Relaxed structures: MgZrTa

In MgZrTa, every Mg atom was replaced by Al, Zn or Ag. Each began in the structure of MgZrTa, and the atoms and the lattice relaxed within its symmetry.

MgZrTa (Cmme), relaxed in r2SCAN:
{"group": "Cmme", "cell": {"a": 3.506, "b": 4.853, "c": 14.72}, "sites": [["Mg", "4g", 0, 0.25, 0.9133], ["Ta", "4g", 0, 0.25, 0.5731], ["Zr", "4g", 0, 0.25, 0.2683]]}

AlZrTa (Cmme), relaxed in r2SCAN:
{"group": "Cmme", "cell": {"a": 3.712, "b": 4.671, "c": 13.155}, "sites": [["Al", "4g", 0, 0.25, 0.9268], ["Ta", "4g", 0, 0.25, 0.5812], ["Zr", "4g", 0, 0.25, 0.2423]]}

AgZrTa (Cmme), relaxed in r2SCAN:
{"group": "Cmme", "cell": {"a": 3.685, "b": 4.634, "c": 13.548}, "sites": [["Ag", "4g", 0, 0.25, 0.9219], ["Ta", "4g", 0, 0.25, 0.5804], ["Zr", "4g", 0, 0.25, 0.25]]}

ZnZrTa (Cmme), held on the lattice of MgZrTa, relaxed in PBEsol:
{"group": "Cmme", "cell": {"a": 3.467, "b": 4.802, "c": 14.641}, "sites": [["Ta", "4g", 0, 0.25, 0.5767], ["Zn", "4g", 0, 0.25, 0.9206], ["Zr", "4g", 0, 0.25, 0.2536]]}

ZnZrTa (Cmme), held on the lattice of MgZrTa, relaxed in r2SCAN:
{"group": "Cmme", "cell": {"a": 3.507, "b": 4.852, "c": 14.72}, "sites": [["Ta", "4g", 0, 0.25, 0.5766], ["Zn", "4g", 0, 0.25, 0.9213], ["Zr", "4g", 0, 0.25, 0.2538]]}
